Relaxed structures: PdNiGe

Films of PdNiGe with (100) faces were cut to different thicknesses. Each has the bulk's composition, and bare surfaces. Indices refer to the conventional cell of the ordered crystal (P4/nmm). The in-plane lattice was held at the bulk's, and all atoms relaxed.

The (100) surface of PdNiGe (P4/nmm), 3.6 Å film, relaxed in PBE (VASP):
6
Lattice="3.6408 0 0 0 6.2973 0 0 0 14.8204" pbc="T T F"
Ge 1.82 1.549 6.393
Ni 0 6.284 6.566
Pd 1.82 4.074 6.806
Pd 0 2.224 8.014
Ni 1.82 0.013 8.255
Ge 0 4.748 8.427

The (100) surface of PdNiGe (P4/nmm), 5.5 Å film, relaxed in PBE (VASP):
9
Lattice="3.6408 0 0 0 6.2973 0 0 0 16.6408" pbc="T T F"
Ge 1.82 1.538 6.451
Ni 0 0.052 6.589
Pd 1.82 4.018 6.724
Ni 1.82 0.014 8.32
Pd 0 2.215 8.32
Ge 0 4.725 8.32
Pd 1.82 4.018 9.917
Ni 0 0.052 10.052
Ge 1.82 1.538 10.19

The (100) surface of PdNiGe (P4/nmm), 7.3 Å film, relaxed in PBE (VASP):
12
Lattice="3.6408 0 0 0 6.2973 0 0 0 18.4612" pbc="T T F"
Ge 1.82 1.523 6.448
Ni 0 0.024 6.562
Pd 1.82 4.014 6.758
Ni 1.82 0.012 8.331
Pd 0 2.223 8.278
Ge 0 4.732 8.324
Ge 1.82 1.566 10.137
Ni 0 6.286 10.13
Pd 1.82 4.075 10.183
Pd 0 2.284 11.703
Ni 1.82 6.274 11.899
Ge 0 4.774 12.013

The (100) surface of PdNiGe (P4/nmm), 9.1 Å film, relaxed in PBE (VASP):
15
Lattice="3.6408 0 0 0 6.2973 0 0 0 20.2817" pbc="T T F"
Ge 1.82 1.532 6.454
Ni 0 0.048 6.559
Pd 1.82 4.014 6.752
Ni 1.82 0.015 8.323
Pd 0 2.238 8.317
Ge 0 4.748 8.308
Ge 1.82 1.551 10.141
Pd 1.82 4.038 10.141
Ni 0 6.283 10.141
Ni 1.82 0.015 11.958
Pd 0 2.238 11.964
Ge 0 4.748 11.974
Pd 1.82 4.014 13.53
Ni 0 0.048 13.723
Ge 1.82 1.532 13.827
